Crystal record: InGa3Te2S2 (Pm)

This crystal was built from Ga2TeS (R3m; itself made from GaS by substitution) by replacing 25% of the Ga by In in an ordered pattern.

r2SCAN+D3(BJ): meta-GGA DFT (VASP), gave the structure
HSE06+D3(BJ): hybrid DFT (VASP), at the r2SCAN+D3(BJ) geometry
rev-vdW-DF2: plane-wave DFT (VASP), relaxed for itself

Computing times, on virtual CPUs of a shared Intel Xeon server
Method | k-points | One run
r2SCAN+D3(BJ) (VASP) | 7×4×3 | 4.7 min on 1 CPU
rev-vdW-DF2 (VASP) | 7×4×3 | 3.4 min on 1 CPU
r2SCAN (VASP) | 7×4×3 | 5.5 min on 1 CPU
HSE06+D3(BJ) (VASP) | 4×2×2 | 3.2 min on 8 CPUs
One run is the wall time to compute the 8-atom cell from scratch, at fixed geometry with those k-points, plus any analysis of its bands, orbitals and charges, which differs between methods.

Spin-orbit coupling is left out of the properties listed below, though the crystal holds Te. The formation energy's elemental references include the S8 molecule.

The crystal is monoclinic (Pm). Its primitive cell in extended XYZ format, in Å:
8
Lattice="0 0 3.9055 -6.7812 -0.0133 0 2.2449 -8.18 0" pbc="T T T"
S -4.485 -2.297 0
S -1.167 -2.33 1.953
In -4.5 -7.115 0
Ga -1.177 -7.017 1.953
Ga 0.002 -1.479 0
Ga -3.402 -1.302 1.953
Te -0.079 -5.679 0
Te -3.338 -5.555 1.953

Method | Band gap (eV) | Formation energy (eV/atom) | Volume per atom (Å³) | Bulk modulus (GPa)
r2SCAN+D3(BJ) | 0.58 | −0.495 | 27.09 | 28
HSE06+D3(BJ) | 0.93 | n/a | n/a | n/a
rev-vdW-DF2 | 0.28 | −0.407 | 27.50 | 26

In r2SCAN+D3(BJ) the gap is direct in this ordered cell; the valence edge is mainly Te p. The machine-learned potential PET-OMAD-S+D3(BJ) disagrees on the volume per atom, giving 25.12 Å³.

At 0 K, rev-vdW-DF2 finds no imaginary vibration at the zone centre. Its r2SCAN+D3(BJ) energy of mixing from Ga2TeS and In2TeS in the R3m structure is +46 meV/atom.